Relaxed structures: Ti4CuInC2

In Ti4CuInC2, every Cu atom was replaced by Zn or Pd. Each began in the structure of Ti4CuInC2, and the atoms and the lattice relaxed within its symmetry.

Ti4CuInC2 (P-6m2), relaxed in PBEsol (our DFT code):
{"group": "P-6m2", "cell": {"a": 3.052, "c": 13.532}, "sites": [["C", "2i", "2/3", "1/3", 0.2386], ["Cu", "1a", 0, 0, 0], ["In", "1d", "1/3", "2/3", 0.5], ["Ti", "2g", 0, 0, 0.3212], ["Ti", "2h", "1/3", "2/3", 0.1521]]}

Ti4CuInC2 (P-6m2), relaxed in LDA (VASP):
{"group": "P-6m2", "cell": {"a": 3.03, "c": 13.366}, "sites": [["C", "2i", "2/3", "1/3", 0.2379], ["Cu", "1a", 0, 0, 0], ["In", "1d", "1/3", "2/3", 0.5], ["Ti", "2g", 0, 0, 0.3213], ["Ti", "2h", "1/3", "2/3", 0.1507]]}

Ti4CuInC2 (P-6m2), relaxed in MS-B86bl (VASP):
{"group": "P-6m2", "cell": {"a": 3.087, "c": 13.611}, "sites": [["C", "2i", "2/3", "1/3", 0.2385], ["Cu", "1a", 0, 0, 0], ["In", "1d", "1/3", "2/3", 0.5], ["Ti", "2g", 0, 0, 0.3215], ["Ti", "2h", "1/3", "2/3", 0.151]]}

Ti4CuInC2 (P-6m2), relaxed in SCAN (GPAW):
{"group": "P-6m2", "cell": {"a": 3.074, "c": 13.519}, "sites": [["C", "2i", "2/3", "1/3", 0.239], ["Cu", "1a", 0, 0, 0], ["In", "1d", "1/3", "2/3", 0.5], ["Ti", "2g", 0, 0, 0.3219], ["Ti", "2h", "1/3", "2/3", 0.1511]]}

Ti4CuInC2 (P-6m2), relaxed in HSE03 (our DFT code):
{"group": "P-6m2", "cell": {"a": 3.061, "c": 13.784}, "sites": [["C", "2i", "2/3", "1/3", 0.2418], ["Cu", "1a", 0, 0, 0], ["In", "1d", "1/3", "2/3", 0.5], ["Ti", "2g", 0, 0, 0.3228], ["Ti", "2h", "1/3", "2/3", 0.1573]]}

Ti4CuInC2 (P-6m2), relaxed in HSE06 (our DFT code):
{"group": "P-6m2", "cell": {"a": 3.058, "c": 13.785}, "sites": [["C", "2i", "2/3", "1/3", 0.242], ["Cu", "1a", 0, 0, 0], ["In", "1d", "1/3", "2/3", 0.5], ["Ti", "2g", 0, 0, 0.3229], ["Ti", "2h", "1/3", "2/3", 0.1575]]}

Ti4ZnInC2 (P-6m2), relaxed in PBEsol (our DFT code):
{"group": "P-6m2", "cell": {"a": 3.065, "c": 13.819}, "sites": [["C", "2i", "2/3", "1/3", 0.2441], ["In", "1d", "1/3", "2/3", 0.5], ["Ti", "2g", 0, 0, 0.3249], ["Ti", "2h", "1/3", "2/3", 0.162], ["Zn", "1a", 0, 0, 0]]}

Ti4ZnInC2 (P-6m2), relaxed in LDA (VASP):
{"group": "P-6m2", "cell": {"a": 3.043, "c": 13.663}, "sites": [["C", "2i", "2/3", "1/3", 0.2437], ["In", "1d", "1/3", "2/3", 0.5], ["Ti", "2g", 0, 0, 0.325], ["Ti", "2h", "1/3", "2/3", 0.161], ["Zn", "1a", 0, 0, 0]]}

Ti4ZnInC2 (P-6m2), relaxed in SCAN (GPAW):
{"group": "P-6m2", "cell": {"a": 3.084, "c": 13.801}, "sites": [["C", "2i", "2/3", "1/3", 0.2438], ["In", "1d", "1/3", "2/3", 0.5], ["Ti", "2g", 0, 0, 0.3253], ["Ti", "2h", "1/3", "2/3", 0.1606], ["Zn", "1a", 0, 0, 0]]}

Ti4ZnInC2 (P-6m2), relaxed in HSE03 (our DFT code):
{"group": "P-6m2", "cell": {"a": 3.078, "c": 13.959}, "sites": [["C", "2i", "2/3", "1/3", 0.2451], ["In", "1d", "1/3", "2/3", 0.5], ["Ti", "2g", 0, 0, 0.3249], ["Ti", "2h", "1/3", "2/3", 0.1638], ["Zn", "1a", 0, 0, 0]]}

Ti4ZnInC2 (P-6m2), relaxed in HSE06 (our DFT code):
{"group": "P-6m2", "cell": {"a": 3.075, "c": 13.952}, "sites": [["C", "2i", "2/3", "1/3", 0.2452], ["In", "1d", "1/3", "2/3", 0.5], ["Ti", "2g", 0, 0, 0.3249], ["Ti", "2h", "1/3", "2/3", 0.1638], ["Zn", "1a", 0, 0, 0]]}

Ti4PdInC2 (P-6m2), relaxed in PBEsol (our DFT code):
{"group": "P-6m2", "cell": {"a": 3.046, "c": 13.644}, "sites": [["C", "2i", "2/3", "1/3", 0.2405], ["In", "1d", "1/3", "2/3", 0.5], ["Pd", "1a", 0, 0, 0], ["Ti", "2g", 0, 0, 0.3228], ["Ti", "2h", "1/3", "2/3", 0.1543]]}

Ti4PdInC2 (P-6m2), relaxed in LDA (VASP):
{"group": "P-6m2", "cell": {"a": 3.022, "c": 13.515}, "sites": [["C", "2i", "2/3", "1/3", 0.2405], ["In", "1d", "1/3", "2/3", 0.5], ["Pd", "1a", 0, 0, 0], ["Ti", "2g", 0, 0, 0.3233], ["Ti", "2h", "1/3", "2/3", 0.1537]]}

Ti4PdInC2 (P-6m2), relaxed in MS-B86bl (VASP):
{"group": "P-6m2", "cell": {"a": 3.079, "c": 13.743}, "sites": [["C", "2i", "2/3", "1/3", 0.2408], ["In", "1d", "1/3", "2/3", 0.5], ["Pd", "1a", 0, 0, 0], ["Ti", "2g", 0, 0, 0.3233], ["Ti", "2h", "1/3", "2/3", 0.1534]]}

Ti4PdInC2 (P-6m2), relaxed in SCAN (GPAW):
{"group": "P-6m2", "cell": {"a": 3.07, "c": 13.636}, "sites": [["C", "2i", "2/3", "1/3", 0.2411], ["In", "1d", "1/3", "2/3", 0.5], ["Pd", "1a", 0, 0, 0], ["Ti", "2g", 0, 0, 0.3235], ["Ti", "2h", "1/3", "2/3", 0.1534]]}

Ti4PdInC2 (P-6m2), relaxed in HSE03 (our DFT code):
{"group": "P-6m2", "cell": {"a": 3.064, "c": 13.686}, "sites": [["C", "2i", "2/3", "1/3", 0.2407], ["In", "1d", "1/3", "2/3", 0.5], ["Pd", "1a", 0, 0, 0], ["Ti", "2g", 0, 0, 0.3221], ["Ti", "2h", "1/3", "2/3", 0.1545]]}

Ti4PdInC2 (P-6m2), relaxed in HSE06 (our DFT code):
{"group": "P-6m2", "cell": {"a": 3.063, "c": 13.662}, "sites": [["C", "2i", "2/3", "1/3", 0.2407], ["In", "1d", "1/3", "2/3", 0.5], ["Pd", "1a", 0, 0, 0], ["Ti", "2g", 0, 0, 0.3221], ["Ti", "2h", "1/3", "2/3", 0.1542]]}

Ti4PdInC2 (P-6m2), held on the lattice of Ti4CuInC2, relaxed in r2SCAN (our DFT code):
{"group": "P-6m2", "cell": {"a": 3.077, "c": 13.625}, "sites": [["C", "2i", "2/3", "1/3", 0.2403], ["In", "1d", "1/3", "2/3", 0.5], ["Pd", "1a", 0, 0, 0], ["Ti", "2g", 0, 0, 0.3225], ["Ti", "2h", "1/3", "2/3", 0.1535]]}

Ti4PdInC2 (P-6m2), held on the lattice of Ti4CuInC2, relaxed in PBEsol (our DFT code):
{"group": "P-6m2", "cell": {"a": 3.052, "c": 13.533}, "sites": [["C", "2i", "2/3", "1/3", 0.2406], ["In", "1d", "1/3", "2/3", 0.5], ["Pd", "1a", 0, 0, 0], ["Ti", "2g", 0, 0, 0.3231], ["Ti", "2h", "1/3", "2/3", 0.154]]}

Ti4PdInC2 (P-6m2), held on the lattice of Ti4CuInC2, relaxed in LDA (VASP):
{"group": "P-6m2", "cell": {"a": 3.03, "c": 13.367}, "sites": [["C", "2i", "2/3", "1/3", 0.2405], ["In", "1d", "1/3", "2/3", 0.5], ["Pd", "1a", 0, 0, 0], ["Ti", "2g", 0, 0, 0.3236], ["Ti", "2h", "1/3", "2/3", 0.1532]]}

Ti4PdInC2 (P-6m2), held on the lattice of Ti4CuInC2, relaxed in SCAN (GPAW):
{"group": "P-6m2", "cell": {"a": 3.074, "c": 13.521}, "sites": [["C", "2i", "2/3", "1/3", 0.241], ["In", "1d", "1/3", "2/3", 0.5], ["Pd", "1a", 0, 0, 0], ["Ti", "2g", 0, 0, 0.3237], ["Ti", "2h", "1/3", "2/3", 0.1529]]}

Ti4PdInC2 (P-6m2), held on the lattice of Ti4CuInC2, relaxed in HSE03 (our DFT code):
{"group": "P-6m2", "cell": {"a": 3.061, "c": 13.78}, "sites": [["C", "2i", "2/3", "1/3", 0.2407], ["In", "1d", "1/3", "2/3", 0.5], ["Pd", "1a", 0, 0, 0], ["Ti", "2g", 0, 0, 0.3218], ["Ti", "2h", "1/3", "2/3", 0.1548]]}

Ti4PdInC2 (P-6m2), held on the lattice of Ti4CuInC2, relaxed in HSE06 (our DFT code):
{"group": "P-6m2", "cell": {"a": 3.058, "c": 13.782}, "sites": [["C", "2i", "2/3", "1/3", 0.2407], ["In", "1d", "1/3", "2/3", 0.5], ["Pd", "1a", 0, 0, 0], ["Ti", "2g", 0, 0, 0.3218], ["Ti", "2h", "1/3", "2/3", 0.1547]]}
